Relaxed structures: Ti2Pd

In Ti2Pd, one Pd atom in 9 was replaced by Be or Y. All runs used one cell of 27 atoms, in which the atoms and the lattice relaxed.

Be substituting for Pd in Ti2Pd (I4/mmm), 1 in 9, relaxed in r2SCAN:
{"group": "I4/mmm", "cell": {"a": 9.217, "c": 10.057}, "sites": [["Be", "2a", 0, 0, 0], ["Pd", "8h", 0.1664, 0.1664, 0.5], ["Pd", "8i", 0, 0.3322, 0], ["Ti", "4e", 0, 0, 0.3368], ["Ti", "16m", 0.1645, 0.1645, 0.1631], ["Ti", "16n", 0, 0.3329, 0.3359]]}

Be substituting for Pd in Ti2Pd (I4/mmm), 1 in 9, relaxed in PBEsol:
{"group": "I4/mmm", "cell": {"a": 9.181, "c": 9.893}, "sites": [["Be", "2a", 0, 0, 0], ["Pd", "8h", 0.1664, 0.1664, 0.5], ["Pd", "8i", 0, 0.3331, 0], ["Ti", "4e", 0, 0, 0.3362], ["Ti", "16m", 0.1646, 0.1646, 0.1628], ["Ti", "16n", 0, 0.3326, 0.3355]]}

Y substituting for Pd in Ti2Pd (I4/mmm), 1 in 9, relaxed in r2SCAN:
{"group": "I4/mmm", "cell": {"a": 9.494, "c": 9.782}, "sites": [["Pd", "8h", 0.1599, 0.1599, 0.5], ["Pd", "8i", 0, 0.3412, 0], ["Ti", "4e", 0, 0, 0.3287], ["Ti", "16m", 0.1761, 0.1761, 0.1638], ["Ti", "16n", 0, 0.3337, 0.3348], ["Y", "2a", 0, 0, 0]]}

Y substituting for Pd in Ti2Pd (I4/mmm), 1 in 9, relaxed in PBEsol:
{"group": "I4/mmm", "cell": {"a": 9.432, "c": 9.649}, "sites": [["Pd", "8h", 0.1599, 0.1599, 0.5], ["Pd", "8i", 0, 0.341, 0], ["Ti", "4e", 0, 0, 0.3282], ["Ti", "16m", 0.1759, 0.1759, 0.1643], ["Ti", "16n", 0, 0.3335, 0.3345], ["Y", "2a", 0, 0, 0]]}
